Computed properties of Ga8N2AsP3Sb2 (C2)

Ga8N2AsP3Sb2 was built from Ga4NAs2Sb (I-42m; itself made from GaAs by substitution) by replacing 75% of the As by P in an ordered pattern.

Method
Structure relaxed by HSE06 in the program VASP. Relaxed separately: r2SCAN (VASP) and the machine-learned potential PET-MAD-S 1.6.

Computing times, on virtual CPUs of a shared Intel Xeon server
Method | k-points | One run
HSE06 (VASP) | 3×3×2 | not given
r2SCAN (VASP) | 4×4×3 | not given
GLLB-SC (GPAW) | 4×4×3 | 3.8 min on 2 CPUs
mTASK (VASP) | 4×4×3 | not given
HSEsol (VASP) | 2×2×2 | not given
PET-MAD-S 1.6 | n/a | under 1 s on 1 CPU
One run is the wall time to compute the 16-atom cell from scratch, at fixed geometry with those k-points, plus any analysis of its bands, orbitals and charges, which differs between methods. Semilocal runs correct the energies, forces and stresses of HSE06 (VASP) for a coarse k-mesh, and a single run's time leaves them out.

Spin-orbit coupling is left out of the properties listed below, though the crystal holds Sb. The formation energy's elemental references include orthorhombic P. The HSE06 k-mesh is coarse, which can put its gap about 0.05 eV off.

Structure
data_Ga8N2AsP3Sb2
_symmetry_space_group_name_H-M 'C2'
_symmetry_Int_Tables_number 5
_cell_length_a 7.693
_cell_length_b 10.54
_cell_length_c 7.697
_cell_angle_alpha 90
_cell_angle_beta 90
_cell_angle_gamma 90
loop_
_atom_site_label
_atom_site_fract_x
_atom_site_fract_y
_atom_site_fract_z
N1 0.2498 0.25 0.7463
Ga1 0.2493 0.3708 0.546
Ga2 0.2445 0.8669 0.05
Ga3 0.0483 0.6322 0.2567
Ga4 0.0475 0.1299 0.7496
P1 0 0.5 0.5
P2 0 0 0
As1 0 0.5 0
P3 0 0.0001 0.5
Sb1 0.2501 0.2501 0.2496

Properties
Property | Method and value
Band gap (eV) | HSE06 gives 1.51, r2SCAN gives 1.06
Formation energy (eV/atom) | HSE06 gives −0.307, r2SCAN gives −0.326, PET-MAD-S 1.6 gives −0.305
Volume per atom (Å³) | HSE06 gives 19.50, r2SCAN gives 19.54, PET-MAD-S 1.6 gives 19.51
Bulk modulus (GPa) | PET-MAD-S 1.6 gives 82
Harmonic-mean electron mass (m_e) | r2SCAN gives 0.091

In HSE06 the gap is direct in this ordered cell.

Stability
At 0 K, PET-MAD-S 1.6 finds no imaginary vibration in a supercell of 64 atoms.